Relaxed structures: TiNbO4

Hydrostatic pressure was applied to TiNbO4. The atoms and the lattice relaxed at each pressure.

TiNbO4 (P-4m2), at 2.5 GPa, spin-polarized, relaxed in PBE (VASP):
{"group": "P-4m2", "cell": {"a": 3.47, "c": 5.168}, "sites": [["Nb", "1c", 0.5, 0.5, 0.5], ["O", "2g", 0, 0.5, 0.1791], ["O", "2g", 0, 0.5, 0.6769], ["Ti", "1a", 0, 0, 0]]}

TiNbO4 (P-4m2), at 5 GPa, spin-polarized, relaxed in PBE (VASP):
{"group": "P-4m2", "cell": {"a": 3.46, "c": 5.117}, "sites": [["Nb", "1c", 0.5, 0.5, 0.5], ["O", "2g", 0, 0.5, 0.1822], ["O", "2g", 0, 0.5, 0.6807], ["Ti", "1a", 0, 0, 0]]}

TiNbO4 (P-4m2), at 7.5 GPa, spin-polarized, relaxed in PBE (VASP):
{"group": "P-4m2", "cell": {"a": 3.45, "c": 5.074}, "sites": [["Nb", "1c", 0.5, 0.5, 0.5], ["O", "2g", 0, 0.5, 0.185], ["O", "2g", 0, 0.5, 0.6842], ["Ti", "1a", 0, 0, 0]]}
